Relaxed structures: BiSb3Te6

One point defect at a time was put into BiSb3Te6: Te-on-Sb antisite (site 1 of 3); Te vacancy (site 2 of 6); Te vacancy (site 5 of 6). The perfect cell has 30 atoms. Its lattice was held, and the atoms relaxed.

BiSb3Te6 (P1), relaxed in r2SCAN+D3(BJ):
30
Lattice="0.8686 4.3048 -7.4171 -10.4479 -2.1524 0.0264 -0.8686 8.6096 7.4171" pbc="T T T"
Sb -1.35 4.302 -5.177
Te -6.187 2.154 -4.431
Te 0.413 2.152 -3.686
Te 0.413 6.457 -3.686
Te -3.356 4.302 -2.913
Te -3.356 8.607 -2.913
Sb -8.141 2.156 -2.227
Sb -8.141 6.46 -2.227
Sb -1.888 2.151 -1.468
Sb -1.888 6.456 -1.468
Sb -1.888 10.761 -1.468
Te -6.623 0.005 -0.831
Te -6.623 4.309 -0.831
Te -6.623 8.614 -0.831
Te -0.045 4.304 -0.026
Te -0.045 8.608 -0.026
Te -3.787 2.149 0.824
Te -3.787 6.453 0.824
Te -3.787 10.758 0.824
Bi -8.657 0.003 1.499
Bi -8.657 4.308 1.499
Bi -8.657 8.612 1.499
Sb -2.218 4.302 2.24
Sb -2.218 8.607 2.24
Te -7.056 2.154 2.986
Te -7.056 6.459 2.986
Te -0.455 6.457 3.731
Te -4.224 8.607 4.504
Sb -9.01 6.46 5.19
Te -0.913 8.608 7.391

A neutral Te-on-Sb antisite (site 1 of 3) in BiSb3Te6 (P1), 30-atom cell, relaxed in r2SCAN+D3(BJ):
30
Lattice="0.8686 4.3048 -7.4171 -10.4479 -2.1524 0.0264 -0.8686 8.6096 7.4171" pbc="T T T"
Te -1.297 4.322 -5.133
Te -6.18 2.164 -4.429
Te 0.39 2.149 -3.715
Te -9.929 4.413 -3.582
Te -3.347 8.576 -2.956
Te -3.337 4.296 -2.944
Sb -8.114 2.175 -2.215
Sb -8.179 6.452 -2.244
Sb -1.887 2.12 -1.475
Sb -1.865 6.461 -1.455
Sb -1.997 10.721 -1.453
Te -6.589 0.037 -0.816
Te -6.618 4.308 -0.834
Te -6.512 8.697 -0.775
Te -0.069 -0.006 -0.009
Te -0.035 4.299 -0.042
Te -0.075 8.625 -0.019
Te -3.996 10.555 0.682
Te -3.755 2.131 0.846
Te -3.781 6.392 0.806
Bi -8.647 0.009 1.497
Bi -8.703 4.309 1.515
Bi -8.638 8.631 1.498
Sb -2.171 4.326 2.248
Sb -2.288 8.615 2.191
Te -7.077 2.173 2.988
Te -7.055 6.465 2.991
Te -0.463 6.492 3.738
Te -4.259 8.6 4.493
Sb -8.917 6.464 5.239

A neutral Te-on-Sb antisite (site 1 of 3) in BiSb3Te6 (P1), 30-atom cell, relaxed in PBE+D3(BJ):
30
Lattice="0.8658 4.3004 -7.407 -10.0694 -2.1502 0.0667 -0.8658 8.6008 7.407" pbc="T T T"
Te -1.348 4.331 -5.126
Te -5.801 2.165 -4.384
Te 0.393 2.143 -3.693
Te -9.608 4.367 -3.56
Te -3.349 4.302 -2.901
Te -3.347 8.572 -2.941
Sb -7.789 2.151 -2.182
Sb -7.819 6.439 -2.191
Sb -1.836 2.134 -1.467
Sb -1.902 10.731 -1.461
Sb -1.842 6.468 -1.449
Te -6.241 0.022 -0.779
Te -6.218 4.284 -0.798
Te -6.171 8.658 -0.747
Te -0.04 4.299 -0.045
Te -0.042 8.615 -0.027
Te -3.909 10.631 0.735
Te -3.78 2.155 0.825
Te -3.797 6.412 0.811
Bi -8.285 -0.002 1.526
Bi -8.293 4.301 1.538
Bi -8.247 8.604 1.526
Sb -2.189 4.318 2.245
Sb -2.251 8.602 2.213
Te -6.695 2.153 3.019
Te -6.681 6.452 3.023
Te -0.447 6.472 3.74
Te -4.218 8.591 4.488
Sb -8.643 6.458 5.256
Te -0.938 8.586 7.38

A neutral Te vacancy (site 2 of 6) in BiSb3Te6 (P1), 30-atom cell, relaxed in r2SCAN+D3(BJ):
29
Lattice="0.8686 4.3048 -7.4171 -10.4479 -2.1524 0.0264 -0.8686 8.6096 7.4171" pbc="T T T"
Sb -1.395 4.148 -5.581
Te -6.157 2.16 -4.445
Te -9.991 0.02 -3.695
Te -9.996 4.293 -3.645
Te -3.378 4.338 -2.994
Te -3.354 8.611 -2.888
Sb -8.159 2.087 -2.233
Sb -8.138 6.304 -2.187
Sb -1.909 2.298 -1.594
Sb -1.947 6.478 -1.515
Sb -2.048 11.058 -0.999
Te -6.579 -0.008 -0.83
Te -6.633 4.292 -0.791
Te -6.566 8.646 -0.831
Te -0.014 4.297 -0.03
Te -0.03 8.625 -0.037
Te -3.77 2.126 0.748
Te -3.768 6.43 0.865
Bi -8.751 4.323 1.494
Bi -8.597 8.628 1.463
Bi -8.606 0.072 1.554
Sb -2.278 4.228 2.294
Sb -2.086 8.4 2.365
Te -7.057 2.171 2.982
Te -7.023 6.454 2.967
Te -0.549 6.465 3.758
Te -4.178 8.6 4.576
Sb -8.894 6.479 5.162
Te -0.91 8.642 7.34

A neutral Te vacancy (site 2 of 6) in BiSb3Te6 (P1), 30-atom cell, relaxed in PBE+D3(BJ):
29
Lattice="0.8658 4.3004 -7.407 -10.0694 -2.1502 0.0667 -0.8658 8.6008 7.407" pbc="T T T"
Sb -1.389 4.113 -5.438
Te -5.778 2.168 -4.436
Te 0.427 2.174 -3.697
Te 0.411 6.403 -3.693
Te -3.342 4.32 -3.018
Te -3.328 8.671 -2.846
Sb -7.758 2.116 -2.185
Sb -7.804 6.323 -2.17
Sb -1.877 2.229 -1.538
Sb -1.889 6.477 -1.498
Sb -2.009 10.895 -1.088
Te -6.205 -0.021 -0.78
Te -6.252 4.289 -0.752
Te -6.243 8.632 -0.791
Te -0.034 0.04 -0.071
Te -0.049 8.625 -0.075
Te -0.038 4.313 -0.046
Te -3.766 2.117 0.789
Te -3.764 6.442 0.85
Bi -8.254 0.046 1.548
Bi -8.266 8.632 1.5
Bi -8.364 4.317 1.569
Sb -2.231 4.254 2.262
Sb -2.106 8.469 2.342
Te -6.677 2.187 3.011
Te -6.671 6.467 3.002
Te -0.56 6.47 3.781
Te -4.174 8.577 4.537
Sb -8.606 6.469 5.21

A neutral Te vacancy (site 5 of 6) in BiSb3Te6 (P1), 30-atom cell, relaxed in r2SCAN+D3(BJ):
29
Lattice="0.8686 4.3048 -7.4171 -10.4479 -2.1524 0.0264 -0.8686 8.6096 7.4171" pbc="T T T"
Bi -7.7 4.261 -5.786
Sb -1.189 4.277 -5.371
Te -6.141 2.144 -4.398
Te 0.413 2.164 -3.685
Te -9.972 4.283 -3.639
Te -3.399 8.537 -2.876
Sb -8.092 2.145 -2.234
Sb -8.148 6.44 -2.22
Sb -2.047 2.722 -1.453
Sb -1.999 5.983 -1.371
Te -6.561 -0.009 -0.843
Te -6.591 4.321 -0.837
Te -6.619 8.618 -0.818
Te -0.144 0.055 -0.051
Te -0.001 8.578 -0.058
Te -0.074 4.277 0.011
Te -3.761 2.205 0.796
Te -3.769 10.77 0.787
Te -3.771 6.391 0.851
Bi -8.821 8.601 1.4
Bi -8.597 4.371 1.52
Sb -2.228 8.608 2.297
Sb -2.293 4.283 2.41
Te -7.023 6.501 2.92
Te -7.001 2.134 3.013
Te -0.453 6.468 3.733
Te -4.208 8.637 4.465
Sb -8.855 6.471 5.141
Sb -2.851 6.43 5.858

A neutral Te vacancy (site 5 of 6) in BiSb3Te6 (P1), 30-atom cell, relaxed in PBE+D3(BJ):
29
Lattice="0.8658 4.3004 -7.407 -10.0694 -2.1502 0.0667 -0.8658 8.6008 7.407" pbc="T T T"
Bi -7.361 4.27 -5.795
Sb -1.23 4.299 -5.301
Te -5.809 2.142 -4.349
Te -5.763 6.411 -4.337
Te 0.395 2.153 -3.644
Te 0.419 6.433 -3.646
Te -3.352 8.508 -2.853
Sb -7.799 2.148 -2.169
Sb -7.813 6.436 -2.176
Sb -1.974 2.566 -1.545
Sb -1.929 6.099 -1.475
Te -6.233 0.006 -0.771
Te -6.218 4.311 -0.814
Te -6.263 8.595 -0.762
Te -0.154 0.071 -0.052
Te -0.059 8.542 -0.056
Te -0.049 4.295 0.021
Te -3.754 2.179 0.785
Te -3.77 6.412 0.822
Te -3.77 10.755 0.803
Bi -8.189 4.319 1.547
Bi -8.415 8.6 1.452
Sb -2.257 4.287 2.323
Sb -2.232 8.607 2.261
Te -6.653 6.501 2.991
Te -0.445 6.466 3.734
Te -4.179 8.687 4.526
Sb -8.577 6.451 5.183
Sb -2.74 6.417 5.897
